Crystal record: SrIn2H2 (P-3m1)

SrIn2H2 was modelled from SrGa2H2 (P-3m1) by replacing Ga by In.

VASP relaxed the cell in PBEsol, with PBE PAW potentials (H, Sr_sv, In_d), a 520 eV cutoff, Gaussian smearing of 0.1 eV. A copy was also relaxed with the machine-learned potential PET-OMAD-S.

Computing times, on virtual CPUs of a shared Intel Xeon server
Method | k-points | One run
PBEsol (VASP) | 10×10×8 | 88 s on 1 CPU
revTPSS (VASP) | 10×10×8 | 24 min on 1 CPU
PET-OMAD-S | n/a | under 1 s on 1 CPU
One run is the wall time to compute the 5-atom cell from scratch, at fixed geometry with those k-points, plus any analysis of its bands, orbitals and charges, which differs between methods.

The thermal expansion is from quasi-harmonic theory to first order, for the perfect crystal. Against 85 measured crystals, PBEsol's mean coefficient was typically 8% off in insulators and 12% in metals, mostly too low, and one time in ten a quarter off or more. The phonons were computed in supercells, with k-meshes of their own and a smearing of 0.3 eV. The learned potential's expansion is only a rough guide: typically 10% off PBEsol's, and at times a third or more. A metal's electrons add a small part, which the learned potential leaves out. The heat capacity is that of harmonic phonons and any free electrons at the static lattice, with the work of expansion. Against 97 measured crystals, PBEsol's heat capacity was typically 1.5% off, and one time in ten 5% or more.

{"space_group": "P-3m1 (No. 164)", "abc_angstrom": [4.775, 4.775, 4.747], "angles": [90, 90, 120], "sites": [["H", "2d", 0.3333, 0.6667, 0.0608], ["In", "2d", 0.3333, 0.6667, 0.4587], ["Sr", "1a", 0, 0, 0]]}

At 0 K, PBEsol finds no imaginary vibration at the zone centre.

Method | Formation energy (eV/atom) | Volume per atom (Å³) | Mean linear thermal expansion coefficient at 300 K (10⁻⁶/K) | Heat capacity at constant pressure at 300 K (J/(K·mol of atoms))
PBEsol | −0.317 | 18.75 | 24.6 | 19.7
PET-OMAD-S | −0.311 | 18.68 | 13.4 | 19.3

It has no band gap in PBEsol, and the states at the Fermi level are mainly In p and Sr d.